Relaxed structures: ZnSiN2

A uniaxial stress strained ZnSiN2 along [11-20]. Positive strain is tensile. Indices refer to the conventional cell of the ordered crystal (R-3m). The atoms and the rest of the lattice relaxed, so that the only stress is the imposed one.

ZnSiN2 (R-3m), relaxed in rMS-RPBEl (VASP):
{"group": "R-3m", "cell": {"a": 2.834, "c": 15.052}, "sites": [["N", "6c", 0, 0, 0.2663], ["Si", "3a", 0, 0, 0], ["Zn", "3b", 0, 0, 0.5]]}

ZnSiN2 (R-3m), -0.5% uniaxial strain along [11-20], relaxed in r2SCAN (VASP):
{"group": "C2/m", "cell": {"a": 4.893, "b": 2.807, "c": 5.24, "beta": 108.34}, "sites": [["N", "4i", 0.2344, 0.5, 0.2027], ["Si", "2a", 0, 0, 0], ["Zn", "2d", 0, 0.5, 0.5]]}

ZnSiN2 (R-3m), -0.5% uniaxial strain along [11-20], relaxed in PBEsol (Quantum ESPRESSO):
{"group": "C2/m", "cell": {"a": 4.888, "b": 2.804, "c": 5.23, "beta": 108.34}, "sites": [["N", "4i", 0.2347, 0.5, 0.2034], ["Si", "2a", 0, 0, 0], ["Zn", "2d", 0, 0.5, 0.5]]}

ZnSiN2 (R-3m), -0.5% uniaxial strain along [11-20], relaxed in rMS-RPBEl (VASP):
{"group": "C2/m", "cell": {"a": 4.913, "b": 2.819, "c": 5.285, "beta": 108.19}, "sites": [["N", "4i", 0.2338, 0.5, 0.2012], ["Si", "2a", 0, 0, 0], ["Zn", "2d", 0, 0.5, 0.5]]}

ZnSiN2 (R-3m), -0.5% uniaxial strain along [11-20], relaxed in LDA (SIESTA):
{"group": "C2/m", "cell": {"a": 4.86, "b": 2.789, "c": 5.184, "beta": 108.34}, "sites": [["N", "4i", 0.2352, 0.5, 0.2055], ["Si", "2a", 0, 0, 0], ["Zn", "2d", 0, 0.5, 0.5]]}

ZnSiN2 (R-3m), +0.5% uniaxial strain along [11-20], relaxed in r2SCAN (VASP):
{"group": "C2/m", "cell": {"a": 4.879, "b": 2.835, "c": 5.222, "beta": 107.98}, "sites": [["N", "4i", 0.2343, 0.5, 0.2027], ["Si", "2a", 0, 0, 0], ["Zn", "2d", 0, 0.5, 0.5]]}

ZnSiN2 (R-3m), +0.5% uniaxial strain along [11-20], relaxed in PBEsol (Quantum ESPRESSO):
{"group": "C2/m", "cell": {"a": 4.875, "b": 2.833, "c": 5.213, "beta": 108.01}, "sites": [["N", "4i", 0.2345, 0.5, 0.2035], ["Si", "2a", 0, 0, 0], ["Zn", "2d", 0, 0.5, 0.5]]}

ZnSiN2 (R-3m), +0.5% uniaxial strain along [11-20], relaxed in rMS-RPBEl (VASP):
{"group": "C2/m", "cell": {"a": 4.903, "b": 2.848, "c": 5.266, "beta": 107.81}, "sites": [["N", "4i", 0.2332, 0.5, 0.2013], ["Si", "2a", 0, 0, 0], ["Zn", "2d", 0, 0.5, 0.5]]}

ZnSiN2 (R-3m), +0.5% uniaxial strain along [11-20], relaxed in LDA (SIESTA):
{"group": "C2/m", "cell": {"a": 4.849, "b": 2.817, "c": 5.169, "beta": 108.09}, "sites": [["N", "4i", 0.2352, 0.5, 0.2056], ["Si", "2a", 0, 0, 0], ["Zn", "2d", 0, 0.5, 0.5]]}

ZnSiN2 (R-3m), +1% uniaxial strain along [11-20], relaxed in r2SCAN (VASP):
{"group": "C2/m", "cell": {"a": 4.873, "b": 2.849, "c": 5.212, "beta": 107.74}, "sites": [["N", "4i", 0.2338, 0.5, 0.2028], ["Si", "2a", 0, 0, 0], ["Zn", "2d", 0, 0.5, 0.5]]}

ZnSiN2 (R-3m), +1% uniaxial strain along [11-20], relaxed in PBEsol (Quantum ESPRESSO):
{"group": "C2/m", "cell": {"a": 4.869, "b": 2.847, "c": 5.204, "beta": 107.82}, "sites": [["N", "4i", 0.2342, 0.5, 0.2035], ["Si", "2a", 0, 0, 0], ["Zn", "2d", 0, 0.5, 0.5]]}

ZnSiN2 (R-3m), +1% uniaxial strain along [11-20], relaxed in rMS-RPBEl (VASP):
{"group": "C2/m", "cell": {"a": 4.897, "b": 2.862, "c": 5.258, "beta": 107.65}, "sites": [["N", "4i", 0.2332, 0.5, 0.2013], ["Si", "2a", 0, 0, 0], ["Zn", "2d", 0, 0.5, 0.5]]}

ZnSiN2 (R-3m), +1% uniaxial strain along [11-20], relaxed in LDA (SIESTA):
{"group": "C2/m", "cell": {"a": 4.843, "b": 2.831, "c": 5.161, "beta": 107.93}, "sites": [["N", "4i", 0.2351, 0.5, 0.2056], ["Si", "2a", 0, 0, 0], ["Zn", "2d", 0, 0.5, 0.5]]}

ZnSiN2 (R-3m), +1% uniaxial strain along [11-20], other dimensions held, relaxed in r2SCAN (VASP):
{"group": "C2/m", "cell": {"a": 4.886, "b": 2.849, "c": 5.23, "beta": 108.14}, "sites": [["N", "4i", 0.2351, 0.5, 0.2026], ["Si", "2a", 0, 0, 0], ["Zn", "2d", 0, 0.5, 0.5]]}

ZnSiN2 (R-3m), +1% uniaxial strain along [11-20], other dimensions held, relaxed in PBEsol (Quantum ESPRESSO):
{"group": "C2/m", "cell": {"a": 4.882, "b": 2.847, "c": 5.221, "beta": 108.16}, "sites": [["N", "4i", 0.2352, 0.5, 0.2034], ["Si", "2a", 0, 0, 0], ["Zn", "2d", 0, 0.5, 0.5]]}

ZnSiN2 (R-3m), +1% uniaxial strain along [11-20], other dimensions held, relaxed in rMS-RPBEl (VASP):
{"group": "C2/m", "cell": {"a": 4.908, "b": 2.862, "c": 5.277, "beta": 108.06}, "sites": [["N", "4i", 0.2346, 0.5, 0.2012], ["Si", "2a", 0, 0, 0], ["Zn", "2d", 0, 0.5, 0.5]]}

ZnSiN2 (R-3m), +1% uniaxial strain along [11-20], other dimensions held, relaxed in LDA (SIESTA):
{"group": "C2/m", "cell": {"a": 4.855, "b": 2.831, "c": 5.177, "beta": 108.22}, "sites": [["N", "4i", 0.2359, 0.5, 0.2055], ["Si", "2a", 0, 0, 0], ["Zn", "2d", 0, 0.5, 0.5]]}
